Relaxed structures: AgInTeS

A uniaxial stress strained AgInTeS along [100]. Positive strain is tensile. Indices refer to the conventional cell of the ordered crystal (I212121). The atoms and the rest of the lattice relaxed, so that the only stress is the imposed one.

AgInTeS (I212121), relaxed in PBEsol+D3(BJ) (GPAW):
{"group": "I2_12_12_1", "cell": {"a": 5.911, "b": 6.152, "c": 11.861}, "sites": [["Ag", "4c", 0, 0.25, 0.5946], ["In", "4c", 0, 0.25, 0.1195], ["S", "4b", 0.25, 0.018, 0], ["Te", "4a", 0.2211, 0.5, 0.75]]}

AgInTeS (I212121), -2% uniaxial strain along [100], relaxed in r2SCAN (VASP):
{"group": "I2_12_12_1", "cell": {"a": 5.961, "b": 6.375, "c": 12.124}, "sites": [["Ag", "4c", 0, 0.25, 0.5943], ["In", "4c", 0, 0.25, 0.119], ["S", "4b", 0.25, 0.0254, 0], ["Te", "4a", 0.2273, 0.5, 0.75]]}

AgInTeS (I212121), -2% uniaxial strain along [100], relaxed in PBEsol (VASP):
{"group": "I2_12_12_1", "cell": {"a": 5.896, "b": 6.248, "c": 12.125}, "sites": [["Ag", "4c", 0, 0.25, 0.5956], ["In", "4c", 0, 0.25, 0.1189], ["S", "4b", 0.25, 0.0177, 0], ["Te", "4a", 0.2218, 0.5, 0.75]]}

AgInTeS (I212121), -1% uniaxial strain along [100], relaxed in r2SCAN (VASP):
{"group": "I2_12_12_1", "cell": {"a": 6.022, "b": 6.349, "c": 12.079}, "sites": [["Ag", "4c", 0, 0.25, 0.5952], ["In", "4c", 0, 0.25, 0.1185], ["S", "4b", 0.25, 0.0247, 0], ["Te", "4a", 0.229, 0.5, 0.75]]}

AgInTeS (I212121), -1% uniaxial strain along [100], relaxed in PBEsol (VASP):
{"group": "I2_12_12_1", "cell": {"a": 5.956, "b": 6.219, "c": 12.085}, "sites": [["Ag", "4c", 0, 0.25, 0.5964], ["In", "4c", 0, 0.25, 0.1183], ["S", "4b", 0.25, 0.0169, 0], ["Te", "4a", 0.2236, 0.5, 0.75]]}

AgInTeS (I212121), +1% uniaxial strain along [100], relaxed in r2SCAN (VASP):
{"group": "I2_12_12_1", "cell": {"a": 6.143, "b": 6.298, "c": 11.987}, "sites": [["Ag", "4c", 0, 0.25, 0.5969], ["In", "4c", 0, 0.25, 0.1173], ["S", "4b", 0.25, 0.0235, 0], ["Te", "4a", 0.2323, 0.5, 0.75]]}

AgInTeS (I212121), +1% uniaxial strain along [100], relaxed in PBEsol (VASP):
{"group": "I2_12_12_1", "cell": {"a": 6.076, "b": 6.165, "c": 11.999}, "sites": [["Ag", "4c", 0, 0.25, 0.5977], ["In", "4c", 0, 0.25, 0.1173], ["S", "4b", 0.25, 0.0156, 0], ["Te", "4a", 0.2267, 0.5, 0.75]]}

AgInTeS (I212121), +2% uniaxial strain along [100], relaxed in r2SCAN (VASP):
{"group": "I2_12_12_1", "cell": {"a": 6.204, "b": 6.274, "c": 11.941}, "sites": [["Ag", "4c", 0, 0.25, 0.5977], ["In", "4c", 0, 0.25, 0.1167], ["S", "4b", 0.25, 0.0229, 0], ["Te", "4a", 0.234, 0.5, 0.75]]}

AgInTeS (I212121), +2% uniaxial strain along [100], relaxed in PBEsol (VASP):
{"group": "I2_12_12_1", "cell": {"a": 6.136, "b": 6.139, "c": 11.954}, "sites": [["Ag", "4c", 0, 0.25, 0.5983], ["In", "4c", 0, 0.25, 0.1168], ["S", "4b", 0.25, 0.0149, 0], ["Te", "4a", 0.2282, 0.5, 0.75]]}

AgInTeS (I212121), +2% uniaxial strain along [100], relaxed in PBEsol+D3(BJ) (GPAW):
{"group": "I2_12_12_1", "cell": {"a": 6.029, "b": 6.094, "c": 11.782}, "sites": [["Ag", "4c", 0, 0.25, 0.5962], ["In", "4c", 0, 0.25, 0.1183], ["S", "4b", 0.25, 0.0163, 0], ["Te", "4a", 0.2247, 0.5, 0.75]]}

AgInTeS (I212121), +2% uniaxial strain along [100], other dimensions held, relaxed in r2SCAN (VASP):
{"group": "I2_12_12_1", "cell": {"a": 6.204, "b": 6.323, "c": 12.033}, "sites": [["Ag", "4c", 0, 0.25, 0.5987], ["In", "4c", 0, 0.25, 0.1164], ["S", "4b", 0.25, 0.0235, 0], ["Te", "4a", 0.2351, 0.5, 0.75]]}

AgInTeS (I212121), +2% uniaxial strain along [100], other dimensions held, relaxed in PBEsol (VASP):
{"group": "I2_12_12_1", "cell": {"a": 6.136, "b": 6.192, "c": 12.043}, "sites": [["Ag", "4c", 0, 0.25, 0.5993], ["In", "4c", 0, 0.25, 0.1165], ["S", "4b", 0.25, 0.0152, 0], ["Te", "4a", 0.2292, 0.5, 0.75]]}
